Crystal record: Li2Ca2Mg2O5 (P-3m1)

Li2Ca2Mg2O5 was derived from Li2Ba2Mg2O5 (P-3m1; itself made from Mg4H2O5 by substitution) by replacing Ba by Ca.

The geometry is from PBE (VASP, 520 eV cutoff) under symmetry constraints. Single-point runs followed with the hybrid HSE06@PBE (GPAW). Values from the machine-learned potential MACE-MPA-0 follow a separate relaxation.

Computing times, on virtual CPUs of a shared server
Method | k-points | One run
PBE (VASP) | 8×8×2 | not given
revTPSS (VASP) | 8×8×2 | not given
HSE06@PBE (GPAW) | 5×5×1 | 2.1 min on 2 CPUs
MACE-MPA-0 | n/a | 1.2 s on 1 CPU
One run is the wall time to compute the 11-atom cell from scratch, at fixed geometry with those k-points, plus any analysis of its bands, orbitals and charges, which differs between methods.

Property | Method and value
Band gap (eV) | PBE gives 4.02, HSE06@PBE gives 6.05
Formation energy (eV/atom) | PBE gives −2.516, MACE-MPA-0 gives −2.627
Volume per atom (Å³) | PBE gives 10.85, MACE-MPA-0 gives 10.97
Bulk modulus (GPa) | MACE-MPA-0 gives 118
Harmonic-mean electron mass (m_e) | PBE gives 0.962
Harmonic-mean hole mass (m_e) | PBE gives 1.00

In PBE the gap is indirect; the valence edge is mainly O p; the conduction edge is mainly Ca d.

At 0 K, MACE-MPA-0 finds no imaginary vibration in a supercell of 44 atoms.

data_Li2Ca2Mg2O5
_symmetry_space_group_name_H-M 'P-3m1'
_symmetry_Int_Tables_number 164
_cell_length_a 3.227
_cell_length_b 3.227
_cell_length_c 13.236
_cell_angle_alpha 90
_cell_angle_beta 90
_cell_angle_gamma 120
loop_
_atom_site_label
_atom_site_fract_x
_atom_site_fract_y
_atom_site_fract_z
Li1 0.6667 0.3333 0.4491
O1 0.6667 0.3333 0.2176
O2 0.3333 0.6667 0.3978
O3 0 0 0
Mg1 0 0 0.3074
Ca1 0.3333 0.6667 0.1088

Ca has 6 O at 2.35 to 2.36 Å.